Relaxed structures: CuSiO3

In CuSiO3, one Si atom in 8 was replaced by V, Cr or Nb. All runs used one cell of 40 atoms, in which the atoms and the lattice relaxed.

V substituting for Si in CuSiO3 (Pmma), 1 in 8, spin-polarized, not the ground state, relaxed in r2SCAN+rVV10 (doubtful):
{"group": "Amm2", "cell": {"a": 8.463, "b": 11.432, "c": 9.298}, "sites": [["Cu", "8f", 0.2493, 0.1256, 0.3727], ["Cu", "8f", 0.2497, 0.1255, 0.8738], ["O", "4c", 0.1577, 0, 0.4799], ["O", "4c", 0.1586, 0, 0.9831], ["O", "4c", 0.3404, 0, 0.2619], ["O", "4c", 0.3415, 0, 0.7649], ["O", "4d", 0, 0.1209, 0.6743], ["O", "4d", 0, 0.1405, 0.1917], ["O", "4e", 0.5, 0.1248, 0.5748], ["O", "4e", 0.5, 0.125, 0.0734], ["O", "8f", 0.1576, 0.2498, 0.4848], ["O", "8f", 0.3422, 0.2495, 0.2644], ["Si", "2a", 0, 0, 0.5778], ["Si", "2b", 0.5, 0, 0.166], ["Si", "2b", 0.5, 0, 0.6678], ["Si", "4d", 0, 0.2456, 0.5836], ["Si", "4e", 0.5, 0.2499, 0.1667], ["V", "2a", 0, 0, 0.097]]}

V substituting for Si in CuSiO3 (Pmma), 1 in 8, spin-polarized, not the ground state, relaxed in rVV10:
{"group": "Amm2", "cell": {"a": 8.641, "b": 11.626, "c": 9.47}, "sites": [["Cu", "8f", 0.2501, 0.1261, 0.8731], ["Cu", "8f", 0.2518, 0.125, 0.3738], ["O", "4c", 0.1571, 0, 0.9877], ["O", "4c", 0.1572, 0, 0.4791], ["O", "4c", 0.3413, 0, 0.2624], ["O", "4c", 0.3424, 0, 0.768], ["O", "4d", 0, 0.121, 0.6699], ["O", "4d", 0, 0.1394, 0.1841], ["O", "4e", 0.5, 0.1246, 0.58], ["O", "4e", 0.5, 0.1248, 0.0764], ["O", "8f", 0.1571, 0.2494, 0.4829], ["O", "8f", 0.3429, 0.2484, 0.2648], ["Si", "2a", 0, 0, 0.575], ["Si", "2b", 0.5, 0, 0.1677], ["Si", "2b", 0.5, 0, 0.6721], ["Si", "4d", 0, 0.2444, 0.5788], ["Si", "4e", 0.5, 0.2494, 0.1689], ["V", "2a", 0, 0, 0.0964]]}

Cr substituting for Si in CuSiO3 (Pmma), 1 in 8, spin-polarized, not the ground state, relaxed in r2SCAN+rVV10:
{"group": "Amm2", "cell": {"a": 8.457, "b": 11.411, "c": 9.305}, "sites": [["Cr", "2a", 0, 0, 0.0961], ["Cu", "8f", 0.2476, 0.1255, 0.3717], ["Cu", "8f", 0.2501, 0.1254, 0.8736], ["O", "4c", 0.158, 0, 0.4806], ["O", "4c", 0.1641, 0, 0.9839], ["O", "4c", 0.3409, 0, 0.2631], ["O", "4c", 0.3416, 0, 0.7648], ["O", "4d", 0, 0.1216, 0.6738], ["O", "4d", 0, 0.1395, 0.1917], ["O", "4e", 0.5, 0.1248, 0.5746], ["O", "4e", 0.5, 0.1253, 0.0743], ["O", "8f", 0.158, 0.2497, 0.9844], ["O", "8f", 0.342, 0.2496, 0.7647], ["Si", "2a", 0, 0, 0.578], ["Si", "2b", 0.5, 0, 0.1667], ["Si", "2b", 0.5, 0, 0.667], ["Si", "4d", 0, 0.2467, 0.5833], ["Si", "4e", 0.5, 0.2497, 0.667]]}

Cr substituting for Si in CuSiO3 (Pmma), 1 in 8, spin-polarized, not the ground state, relaxed in rVV10:
{"group": "Amm2", "cell": {"a": 8.675, "b": 11.617, "c": 9.424}, "sites": [["Cr", "2a", 0, 0, 0.0901], ["Cu", "8f", 0.249, 0.1245, 0.3718], ["Cu", "8f", 0.2507, 0.1271, 0.8743], ["O", "4c", 0.1569, 0, 0.4795], ["O", "4c", 0.1641, 0, 0.9878], ["O", "4c", 0.3426, 0, 0.2637], ["O", "4c", 0.3428, 0, 0.7706], ["O", "4d", 0, 0.1215, 0.6701], ["O", "4d", 0, 0.1385, 0.1835], ["O", "4e", 0.5, 0.1243, 0.5807], ["O", "4e", 0.5, 0.125, 0.0766], ["O", "8f", 0.1563, 0.249, 0.4818], ["O", "8f", 0.3429, 0.2486, 0.2649], ["Si", "2a", 0, 0, 0.5756], ["Si", "2b", 0.5, 0, 0.168], ["Si", "2b", 0.5, 0, 0.6731], ["Si", "4d", 0, 0.2455, 0.5792], ["Si", "4e", 0.5, 0.2495, 0.1693]]}

Nb substituting for Si in CuSiO3 (Pmma), 1 in 8, spin-polarized, not the ground state, relaxed in r2SCAN+rVV10:
{"group": "Amm2", "cell": {"a": 8.268, "b": 11.538, "c": 9.533}, "sites": [["Cu", "8f", 0.2521, 0.1266, 0.8715], ["Cu", "8f", 0.2545, 0.1261, 0.375], ["Nb", "2a", 0, 0, 0.1097], ["O", "4c", 0.1604, 0, 0.478], ["O", "4c", 0.1679, 0, 0.9882], ["O", "4c", 0.3359, 0, 0.2586], ["O", "4c", 0.338, 0, 0.7623], ["O", "4d", 0, 0.1183, 0.6705], ["O", "4d", 0, 0.1501, 0.195], ["O", "4e", 0.5, 0.1248, 0.0751], ["O", "4e", 0.5, 0.125, 0.577], ["O", "8f", 0.1611, 0.2497, 0.4864], ["O", "8f", 0.3394, 0.2485, 0.262], ["Si", "2a", 0, 0, 0.575], ["Si", "2b", 0.5, 0, 0.1641], ["Si", "2b", 0.5, 0, 0.6673], ["Si", "4d", 0, 0.2406, 0.5819], ["Si", "4e", 0.5, 0.2496, 0.1655]]}

Nb substituting for Si in CuSiO3 (Pmma), 1 in 8, spin-polarized, not the ground state, relaxed in rVV10:
{"group": "Amm2", "cell": {"a": 8.456, "b": 11.729, "c": 9.679}, "sites": [["Cu", "8f", 0.2523, 0.1271, 0.8715], ["Cu", "8f", 0.2545, 0.1259, 0.375], ["Nb", "2a", 0, 0, 0.1075], ["O", "4c", 0.1595, 0, 0.4766], ["O", "4c", 0.1671, 0, 0.9873], ["O", "4c", 0.3369, 0, 0.2594], ["O", "4c", 0.3389, 0, 0.7647], ["O", "4d", 0, 0.1183, 0.6664], ["O", "4d", 0, 0.1499, 0.1902], ["O", "4e", 0.5, 0.1248, 0.5815], ["O", "4e", 0.5, 0.1249, 0.079], ["O", "8f", 0.1603, 0.2495, 0.4851], ["O", "8f", 0.3401, 0.2485, 0.263], ["Si", "2a", 0, 0, 0.5723], ["Si", "2b", 0.5, 0, 0.1666], ["Si", "2b", 0.5, 0, 0.6706], ["Si", "4d", 0, 0.2404, 0.5789], ["Si", "4e", 0.5, 0.2496, 0.1683]]}
